Relaxed structures: CdHgSSe

In CdHgSSe, every Hg atom was replaced by Mg, Zn or Pb. Each began in the structure of CdHgSSe, and the atoms and the lattice relaxed within its symmetry.

CdPbSSe (R3m), unstable to distortion according to a learned potential, relaxed in PBE (GPAW):
{"group": "R3m", "cell": {"a": 4.26, "c": 24.63}, "sites": [["Cd", "3a", 0, 0, 0.9977], ["Pb", "3a", 0, 0, 0.5051], ["S", "3a", 0, 0, 0.636], ["Se", "3a", 0, 0, 0.1112]]}

CdPbSSe (R3m), held on the lattice of CdHgSSe, relaxed in PBE (GPAW):
{"group": "R3m", "cell": {"a": 4.305, "c": 21.136}, "sites": [["Cd", "3a", 0, 0, 0.9891], ["Pb", "3a", 0, 0, 0.5065], ["S", "3a", 0, 0, 0.6422], ["Se", "3a", 0, 0, 0.1123]]}
